Relaxed structures: HfZrO4

Biaxial strain was applied to HfZrO4 in the (001) plane. Positive strain is tensile. Indices refer to the conventional cell of the ordered crystal (Pc). The atoms and the rest of the lattice relaxed, so that the only stress is the imposed one.

HfZrO4 (Pc), -0.8% biaxial strain in the (001) plane, relaxed in PBEsol:
{"group": "Pc", "cell": {"a": 5.015, "b": 4.993, "c": 5.272, "beta": 90.12}, "sites": [["Hf", "2a", 0.7439, 0.2688, 0.9657], ["O", "2a", 0.3774, 0.0759, 0.8724], ["O", "2a", 0.4937, 0.4584, 0.233], ["O", "2a", 0.8757, 0.0717, 0.6328], ["O", "2a", 0.9914, 0.4588, 0.2647], ["Zr", "2a", 0.2438, 0.2677, 0.5315]]}

HfZrO4 (Pc), -1.6% biaxial strain in the (001) plane, relaxed in PBEsol:
{"group": "Pc", "cell": {"a": 4.975, "b": 4.953, "c": 5.302, "beta": 90.1}, "sites": [["Hf", "2a", 0.7458, 0.2696, 0.9649], ["O", "2a", 0.3728, 0.0794, 0.8748], ["O", "2a", 0.4963, 0.4557, 0.2344], ["O", "2a", 0.8711, 0.0753, 0.63], ["O", "2a", 0.9941, 0.4562, 0.2634], ["Zr", "2a", 0.2459, 0.2687, 0.5324]]}

HfZrO4 (Pc), -2.4% biaxial strain in the (001) plane, relaxed in PBEsol:
{"group": "Pc", "cell": {"a": 4.935, "b": 4.913, "c": 5.332, "beta": 90.08}, "sites": [["Hf", "2a", 0.748, 0.2704, 0.9641], ["O", "2a", 0.3675, 0.0836, 0.8776], ["O", "2a", 0.4993, 0.4528, 0.2361], ["O", "2a", 0.8658, 0.0794, 0.627], ["O", "2a", 0.9971, 0.4533, 0.2618], ["Zr", "2a", 0.2483, 0.2698, 0.5333]]}

HfZrO4 (Pc), -2.4% biaxial strain in the (001) plane, other dimensions held, relaxed in PBEsol:
{"group": "Pc", "cell": {"a": 4.935, "b": 4.913, "c": 5.242, "beta": 90.14}, "sites": [["Hf", "2a", 0.7492, 0.2707, 0.9647], ["O", "2a", 0.3657, 0.0863, 0.8802], ["O", "2a", 0.4998, 0.4515, 0.2393], ["O", "2a", 0.864, 0.082, 0.6244], ["O", "2a", 0.9977, 0.4523, 0.2586], ["Zr", "2a", 0.2495, 0.2697, 0.5328]]}
